Relaxed structures: MoReS4

Sheets with different numbers of layers were taken from layered MoReS4, stacked as in the bulk. Each sheet stands free in vacuum, and its atoms and in-plane lattice relaxed.

MoReS4 (Pm), relaxed in r2SCAN+D3(BJ):
{"group": "Pm", "cell": {"a": 6.395, "b": 3.1, "c": 11.257, "beta": 105.76}, "sites": [["Mo", "1a", 0.9939, 0, 0.9962], ["Mo", "1b", 0.7523, 0.5, 0.7518], ["Re", "1a", 0.5169, 0, 0.5168], ["Re", "1b", 0.227, 0.5, 0.2283], ["S", "1a", 0.0472, 0, 0.7927], ["S", "1a", 0.1477, 0, 0.3754], ["S", "1a", 0.5262, 0, 0.2995], ["S", "1a", 0.6214, 0, 0.8762], ["S", "1b", 0.2934, 0.5, 0.0344], ["S", "1b", 0.3755, 0.5, 0.6301], ["S", "1b", 0.8007, 0.5, 0.5448], ["S", "1b", 0.8578, 0.5, 0.1218]]}

MoReS4 (Pm), relaxed in rVV10:
{"group": "Pm", "cell": {"a": 6.422, "b": 3.147, "c": 11.386, "beta": 105.24}, "sites": [["Mo", "1a", 0.9937, 0, 0.9963], ["Mo", "1b", 0.7526, 0.5, 0.7519], ["Re", "1a", 0.5171, 0, 0.5168], ["Re", "1b", 0.2266, 0.5, 0.228], ["S", "1a", 0.0498, 0, 0.7923], ["S", "1a", 0.1447, 0, 0.376], ["S", "1a", 0.5289, 0, 0.2987], ["S", "1a", 0.6192, 0, 0.8767], ["S", "1b", 0.2958, 0.5, 0.0337], ["S", "1b", 0.3732, 0.5, 0.6309], ["S", "1b", 0.8038, 0.5, 0.5443], ["S", "1b", 0.8546, 0.5, 0.1224]]}

MoReS4 (Pm), relaxed in r2SCAN+D3(BJ)-ATM:
{"group": "Pm", "cell": {"a": 6.464, "b": 3.103, "c": 11.304, "beta": 106.2}, "sites": [["Mo", "1a", 0.9941, 0, 0.9962], ["Mo", "1b", 0.7522, 0.5, 0.7519], ["Re", "1a", 0.5168, 0, 0.5168], ["Re", "1b", 0.2271, 0.5, 0.2283], ["S", "1a", 0.0447, 0, 0.7931], ["S", "1a", 0.1499, 0, 0.3749], ["S", "1a", 0.524, 0, 0.3], ["S", "1a", 0.6238, 0, 0.8758], ["S", "1b", 0.2911, 0.5, 0.0349], ["S", "1b", 0.3778, 0.5, 0.6296], ["S", "1b", 0.798, 0.5, 0.5454], ["S", "1b", 0.8605, 0.5, 0.1212]]}

A sheet of MoReS4 (Pm), 1 layer, relaxed in r2SCAN+D3(BJ):
12
Lattice="11.3375 0 0 0 3.0985 0 0 0 16.2485" pbc="T T F"
S 0.878 1.549 6.534
S 9.462 0 6.577
S 6.663 1.549 6.577
S 3.825 0 6.75
Re 5.859 0 8.138
Mo 11.29 0 8.138
Re 2.582 1.549 8.138
Mo 8.526 1.549 8.138
S 3.825 0 9.526
S 9.462 0 9.698
S 0.878 1.549 9.742
S 6.663 1.549 9.699

A sheet of MoReS4 (Pm), 1 layer, relaxed in rVV10:
12
Lattice="11.4927 0 0 0 3.1389 0 0 0 16.2485" pbc="T T F"
S 0.888 1.569 6.507
S 9.593 0 6.555
S 6.757 1.569 6.551
S 3.877 0 6.726
Re 5.941 0 8.138
Mo 11.445 0 8.138
Re 2.612 1.569 8.138
Mo 8.645 1.569 8.138
S 3.877 0 9.55
S 9.593 0 9.721
S 6.757 1.569 9.724
S 0.888 1.569 9.768

A sheet of MoReS4 (Pm), 1 layer, relaxed in r2SCAN+D3(BJ)-ATM:
12
Lattice="11.3423 0 0 0 3.0995 0 0 0 16.2485" pbc="T T F"
S 0.879 1.55 6.535
S 9.466 0 6.578
S 6.666 1.55 6.578
S 3.827 0 6.75
Re 5.862 0 8.138
Mo 11.295 0 8.138
Re 2.583 1.55 8.138
Mo 8.53 1.55 8.138
S 3.827 0 9.525
S 9.466 0 9.698
S 0.879 1.55 9.74
S 6.666 1.55 9.698

A sheet of MoReS4 (Pm), 2 layers, relaxed in r2SCAN+D3(BJ):
24
Lattice="11.3365 0 0 0 3.0992 0 0 0 22.3844" pbc="T T F"
S 0.886 1.55 6.534
S 9.46 0 6.575
S 6.661 1.55 6.579
S 3.826 0 6.759
Re 5.862 0 8.143
Mo 11.29 0 8.132
Re 2.586 1.55 8.147
Mo 8.524 1.55 8.136
S 3.829 0 9.536
S 9.462 0 9.693
S 0.875 1.55 9.733
S 6.664 1.55 9.703
S 0.004 0 12.722
S 2.762 1.55 12.663
S 8.551 1.55 12.72
S 5.712 0 12.876
Mo 1.838 0 14.269
Re 7.741 0 14.274
Re 4.467 1.55 14.26
Mo 10.411 1.55 14.283
S 5.704 0 15.654
S 0.015 0 15.84
S 8.543 1.55 15.837
S 2.768 1.55 15.869

A sheet of MoReS4 (Pm), 2 layers, relaxed in rVV10:
24
Lattice="11.4978 0 0 0 3.1424 0 0 0 22.3844" pbc="T T F"
S 9.596 0 6.541
S 0.898 1.571 6.497
S 6.758 1.571 6.545
S 3.881 0 6.727
Re 5.949 0 8.134
Mo 11.452 0 8.119
Re 2.619 1.571 8.138
Mo 8.648 1.571 8.125
S 3.883 0 9.553
S 9.599 0 9.704
S 0.885 1.571 9.749
S 6.763 1.571 9.721
S 2.798 1.571 12.644
S 0.004 0 12.712
S 8.676 1.571 12.705
S 5.791 0 12.858
Mo 1.864 0 14.279
Re 7.851 0 14.284
Re 4.525 1.571 14.269
Mo 10.561 1.571 14.295
S 5.782 0 15.687
S 0.016 0 15.874
S 2.805 1.571 15.904
S 8.665 1.571 15.872

A sheet of MoReS4 (Pm), 2 layers, relaxed in r2SCAN+D3(BJ)-ATM:
24
Lattice="11.3451 0 0 0 3.1015 0 0 0 22.3844" pbc="T T F"
S 9.468 0 6.547
S 0.887 1.551 6.506
S 6.667 1.551 6.551
S 3.83 0 6.73
Re 5.867 0 8.113
Mo 11.299 0 8.103
Re 2.589 1.551 8.117
Mo 8.532 1.551 8.107
S 3.832 0 9.505
S 9.47 0 9.664
S 0.877 1.551 9.704
S 6.669 1.551 9.673
S 2.764 1.551 12.694
S 8.556 1.551 12.749
S 0.004 0 12.751
S 5.715 0 12.907
Mo 1.838 0 14.299
Re 7.746 0 14.303
Re 4.471 1.551 14.291
Mo 10.418 1.551 14.311
S 5.708 0 15.683
S 0.013 0 15.868
S 2.769 1.551 15.897
S 8.549 1.551 15.865
